Crystal record: Hf2TiSe6 (P-3m1)

The starting structure is that of HfSe2 (P-3m1), with 1/3 of the Hf replaced by Ti in one ordered arrangement.

The geometry is from rev-vdW-DF2 (VASP, 450 eV cutoff) under symmetry constraints. Single-point runs followed with r2SCAN (GPAW).

Computing times, on virtual CPUs of a shared server
Method | k-points | One run
rev-vdW-DF2 (VASP) | 10×10×2 | not given
r2SCAN (GPAW) | 10×10×2 | 3.6 min on 6 CPUs
One run is the wall time to compute the 9-atom cell from scratch, at fixed geometry with those k-points, plus any analysis of its bands, orbitals and charges, which differs between methods.

The density of states is a broadened average over interpolated bands, and can be 20% or more from the value at the Fermi level itself. The orbitals' densities at the program's own Fermi level add up to more than the rev-vdW-DF2 density of states. Two such values in three are over 10% too low, and some by half.

Method | Band gap (eV) | Formation energy (eV/atom) | Volume per atom (Å³) | Density of states at E_F (states/eV per atom)
rev-vdW-DF2 | 0.00 | −1.268 | 23.71 | 0.14
r2SCAN | 0.15 | n/a | n/a | n/a

It has no band gap in rev-vdW-DF2, and the states at the Fermi level are mainly Ti d and Se p.

The crystal is trigonal (P-3m1). Its primitive cell in POSCAR format:
Hf2TiSe6
1.0
1.8355 -3.1791 0
1.8355 3.1791 0
0 0 18.2861
Ti Se Hf
1 6 2
Direct
0 0 0.5
0.3333 0.6667 0.0815
0.6667 0.3333 0.9185
0.3333 0.6667 0.4187
0.6667 0.3333 0.2575
0.3333 0.6667 0.7425
0.6667 0.3333 0.5813
0 0 0.8305
0 0 0.1695